Relaxed structures: In2GaAs2Sb

One point defect at a time was put into In2GaAs2Sb: As vacancy (site 1 of 4); As vacancy (site 3 of 4); Sb vacancy (next to 1 Ga and 3 In). The perfect cell has 36 atoms. Its lattice was held, and the atoms relaxed.

In2GaAs2Sb (P1), relaxed in r2SCAN+D4+SOC:
36
Lattice="1.9828 4.3052 -8.3978 -9.3933 -2.1531 0.0057 -1.9822 8.6108 8.3981" pbc="T T T"
In 0.227 4.305 -6.655
Sb -4.892 4.305 -5.642
Ga -3.412 2.152 -5.168
Ga -3.412 6.458 -5.168
As 0.947 4.305 -4.144
As 0.947 8.611 -4.144
In -6.999 4.305 -3.787
As -2.562 2.152 -2.845
As -2.561 6.458 -2.845
In -1.055 4.305 -2.427
In -1.055 8.61 -2.427
As -6.055 0 -1.355
As -6.055 4.305 -1.355
As -6.054 8.61 -1.355
In -4.564 2.152 -1.114
In -4.564 6.458 -1.114
As -9.209 2.152 -0.035
As -9.208 6.458 -0.035
Ga -7.889 0 0.273
Ga -7.889 4.305 0.273
Ga -7.888 8.61 0.273
Sb -3.461 2.153 1.442
Sb -3.46 6.458 1.443
Sb -3.46 10.763 1.443
In -1.756 4.305 1.743
In -1.756 8.611 1.743
Sb -6.875 4.305 2.756
Sb -6.874 8.61 2.756
Ga -5.394 6.458 3.23
As -1.036 8.611 4.254
In -8.982 4.305 4.611
In -8.982 8.61 4.611
As -4.544 6.458 5.553
In -3.037 8.611 5.971
In -6.547 6.458 7.284
As -11.191 6.458 8.363

A neutral As vacancy (site 1 of 4) in In2GaAs2Sb (P1), 36-atom cell, relaxed in r2SCAN:
35
Lattice="1.9897 4.3202 -8.4317 -9.4347 -2.1609 0.0035 -1.9889 8.6416 8.4325" pbc="T T T"
In 0.123 4.362 -6.67
Sb -4.886 4.346 -5.598
Ga -3.485 2.119 -5.176
As -8.422 2.174 -4.149
In -7.031 4.425 -3.719
In -1.292 4.317 -2.936
As -2.656 6.549 -2.868
As -2.673 2.086 -2.813
In -1.008 8.663 -2.542
As -6.09 8.62 -1.303
As -6.233 0.037 -1.219
As -6.237 4.295 -1.228
In -4.661 2.171 -0.964
In -4.623 6.428 -0.977
As -9.321 6.549 -0.056
As -9.31 10.728 0.023
Ga -7.94 8.627 0.317
Ga -8.143 -0.049 0.445
Ga -8.139 4.387 0.412
In -0.766 4.323 1.199
Sb -3.248 2.44 1.452
Sb -3.231 6.204 1.45
Sb -3.533 10.798 1.479
In -1.848 8.605 1.733
Sb -6.909 4.369 2.81
Sb -6.898 8.574 2.8
Ga -5.345 2.238 3.151
Ga -5.277 6.452 3.202
As -1.045 4.331 4.023
As -1.038 8.613 4.263
In -9.032 4.262 4.684
In -9.022 8.595 4.708
As -4.586 6.487 5.591
In -3.026 8.617 6.009
In -6.646 6.515 7.34

A neutral As vacancy (site 1 of 4) in In2GaAs2Sb (P1), 36-atom cell, relaxed in PBEsol:
35
Lattice="1.9833 4.3062 -8.4016 -9.3898 -2.1539 0.0068 -1.9825 8.6138 8.4025" pbc="T T T"
In 0.107 4.378 -6.644
Sb -4.86 4.337 -5.578
Ga -3.464 2.116 -5.142
As -8.375 2.173 -4.135
In -7.009 4.437 -3.716
In -1.273 4.306 -2.895
As -2.661 2.079 -2.782
As -2.654 6.528 -2.842
In -1.009 8.63 -2.538
As -6.066 8.58 -1.293
As -6.2 0.042 -1.203
As -6.218 4.282 -1.227
In -4.634 2.175 -0.936
In -4.601 6.397 -0.942
As -9.287 6.526 -0.057
As -9.274 10.695 0.03
Ga -7.913 8.599 0.327
Ga -8.113 -0.043 0.443
Ga -8.112 4.369 0.409
In -0.619 4.315 1.103
Sb -3.21 2.511 1.469
Sb -3.189 6.106 1.467
Sb -3.518 10.764 1.477
In -1.855 8.551 1.724
Sb -6.892 4.356 2.807
Sb -6.864 8.543 2.795
Ga -5.319 2.236 3.145
Ga -5.249 6.425 3.192
As -1.088 4.314 3.934
As -1.033 8.578 4.244
In -9.014 4.218 4.67
In -8.978 8.568 4.697
As -4.572 6.466 5.578
In -3.014 8.59 5.989
In -6.627 6.49 7.317

A neutral As vacancy (site 3 of 4) in In2GaAs2Sb (P1), 36-atom cell, relaxed in r2SCAN:
35
Lattice="1.9897 4.3202 -8.4317 -9.4347 -2.1609 0.0035 -1.9889 8.6416 8.4325" pbc="T T T"
As -7.29 2.151 -8.322
In 0.678 4.322 -5.965
Sb -4.901 4.319 -5.693
Ga -3.371 2.176 -5.254
Ga -3.373 6.469 -5.256
As 0.971 8.659 -4.179
In -7.249 4.131 -4.058
As -2.58 2.115 -2.865
As -2.573 6.518 -2.889
In -1.018 8.672 -2.424
In -1.334 4.312 -2.139
As -6.174 0.03 -1.552
As -6.163 4.227 -1.548
As -6.044 8.692 -1.372
In -4.682 6.429 -1.214
In -4.602 2.105 -1.068
As -9.22 2.149 0.003
As -9.245 6.499 -0.013
Ga -7.874 -0.059 0.229
Ga -7.906 4.345 0.205
Ga -7.888 8.671 0.268
Sb -3.538 6.468 1.364
Sb -3.324 1.96 1.497
Sb -3.317 11.013 1.506
In -1.846 8.654 1.724
In -1.841 4.306 1.758
Sb -6.87 4.31 2.713
Sb -6.877 8.657 2.76
Ga -5.413 6.48 3.241
As -1.075 8.626 4.255
In -9.24 8.802 4.386
In -8.975 4.352 4.603
As -4.553 6.489 5.577
In -3.017 8.623 6.085
In -6.55 6.583 7.337

A neutral As vacancy (site 3 of 4) in In2GaAs2Sb (P1), 36-atom cell, relaxed in PBEsol:
35
Lattice="1.9833 4.3062 -8.4016 -9.3898 -2.1539 0.0068 -1.9825 8.6138 8.4025" pbc="T T T"
As -7.265 2.145 -8.278
In 0.693 4.3 -5.912
Sb -4.888 4.304 -5.662
Ga -3.353 2.172 -5.238
Ga -3.353 6.445 -5.237
As 0.972 8.627 -4.167
In -7.229 4.099 -4.029
As -2.562 2.113 -2.858
As -2.554 6.499 -2.879
In -1.011 8.645 -2.416
In -1.286 4.302 -2.161
As -6.148 0.036 -1.552
As -6.131 4.21 -1.541
As -6.013 8.665 -1.365
In -4.655 6.404 -1.214
In -4.57 2.099 -1.062
As -9.172 2.141 0.012
As -9.205 6.479 -0.007
Ga -7.84 -0.058 0.236
Ga -7.871 4.331 0.208
Ga -7.86 8.644 0.269
Sb -3.528 6.446 1.359
Sb -3.298 1.924 1.494
Sb -3.297 11.002 1.495
In -1.839 4.283 1.745
In -1.849 8.634 1.714
Sb -6.837 4.295 2.702
Sb -6.851 8.632 2.752
Ga -5.393 6.46 3.236
As -1.078 8.601 4.239
In -9.206 8.782 4.37
In -8.931 4.34 4.587
As -4.532 6.47 5.563
In -3.01 8.6 6.07
In -6.527 6.567 7.309

A neutral Sb vacancy (next to 1 Ga and 3 In) in In2GaAs2Sb (P1), 36-atom cell, relaxed in r2SCAN:
35
Lattice="1.9897 4.3202 -8.4317 -9.4347 -2.1609 0.0035 -1.9889 8.6416 8.4325" pbc="T T T"
In 0.113 3.739 -6.743
Sb -4.916 4.363 -5.685
Ga -3.348 6.485 -5.2
Ga -3.798 2.142 -4.878
As 0.942 4.232 -4.212
In -7.082 4.282 -3.834
As -2.564 2.144 -2.789
As -2.558 6.499 -2.85
In -1.042 4.34 -2.457
In -1.011 8.669 -2.469
As -6.105 4.311 -1.373
As -6.024 8.704 -1.4
As -6.005 -0.115 -1.271
In -4.605 6.491 -1.115
In -4.631 2.13 -1.025
In -4.346 10.729 -0.784
As -9.254 2.156 -0.043
As -9.292 6.541 -0.036
As -9.292 10.762 -0.04
Ga -7.951 -0.035 0.25
Ga -7.907 8.653 0.167
Ga -7.957 4.349 0.276
Sb -3.379 6.719 1.422
Sb -3.355 1.941 1.476
In -1.973 9.299 1.576
In -1.801 4.344 1.726
Sb -6.824 4.339 2.728
Sb -6.927 8.588 2.726
Ga -5.33 6.505 3.224
As -1.09 8.695 4.101
As -10.429 2.187 4.237
In -8.993 4.4 4.555
In -9.001 8.58 4.724
As -4.55 6.484 5.593
In -2.985 8.6 5.947

A neutral Sb vacancy (next to 1 Ga and 3 In) in In2GaAs2Sb (P1), 36-atom cell, relaxed in PBEsol:
35
Lattice="1.9833 4.3062 -8.4016 -9.3898 -2.1539 0.0068 -1.9825 8.6138 8.4025" pbc="T T T"
In 0.065 3.696 -6.754
Sb -4.891 4.353 -5.666
Ga -3.327 6.464 -5.178
Ga -3.762 2.133 -4.874
As 0.917 4.207 -4.228
In -7.056 4.253 -3.833
As -2.549 2.132 -2.768
As -2.544 6.48 -2.83
In -1.039 4.322 -2.453
In -1.004 8.642 -2.462
As -6.083 4.301 -1.376
As -5.967 8.709 -1.377
As -5.976 -0.116 -1.26
In -4.591 6.475 -1.11
In -4.613 2.13 -1.02
In -4.292 10.73 -0.73
As -9.211 2.151 -0.045
As -9.245 6.518 -0.035
As -9.261 10.723 -0.029
Ga -7.867 8.628 0.168
Ga -7.923 -0.034 0.256
Ga -7.924 4.333 0.278
Sb -3.366 6.694 1.421
Sb -3.334 1.934 1.471
In -1.961 9.247 1.57
In -1.789 4.332 1.72
Sb -6.786 4.325 2.717
Sb -6.902 8.556 2.716
Ga -5.308 6.487 3.224
As -1.083 8.66 4.08
As -10.37 2.187 4.228
In -8.933 4.391 4.552
In -8.962 8.556 4.708
As -4.533 6.464 5.591
In -2.967 8.57 5.928

A neutral Sb vacancy (next to 1 Ga and 3 In) in In2GaAs2Sb (P1), 36-atom cell, relaxed in r2SCAN+D4+SOC:
35
Lattice="1.9828 4.3052 -8.3978 -9.3933 -2.1531 0.0057 -1.9822 8.6108 8.3981" pbc="T T T"
In 0.126 3.742 -6.703
Sb -4.888 4.349 -5.666
Ga -3.333 6.465 -5.178
Ga -3.766 2.135 -4.871
As 0.949 4.215 -4.184
In -7.043 4.27 -3.817
As -2.548 2.137 -2.779
As -2.546 6.478 -2.836
In -1.008 8.64 -2.458
In -1.037 4.327 -2.445
As -6.079 4.292 -1.363
As -6.003 8.67 -1.399
As -5.963 -0.137 -1.26
In -4.589 6.465 -1.109
In -4.61 2.115 -1.025
In -4.314 10.662 -0.747
As -9.209 2.148 -0.041
As -9.265 6.52 -0.028
As -9.249 10.727 -0.038
Ga -7.911 -0.034 0.247
Ga -7.877 8.619 0.167
Ga -7.93 4.337 0.278
Sb -3.364 6.698 1.417
Sb -3.338 1.936 1.47
In -2.005 9.297 1.545
In -1.793 4.331 1.717
Sb -6.797 4.326 2.718
Sb -6.895 8.557 2.713
Ga -5.307 6.482 3.216
As -1.101 8.67 4.063
As -10.384 2.179 4.222
In -8.964 4.394 4.53
In -8.956 8.537 4.709
As -4.538 6.461 5.581
In -2.973 8.568 5.922
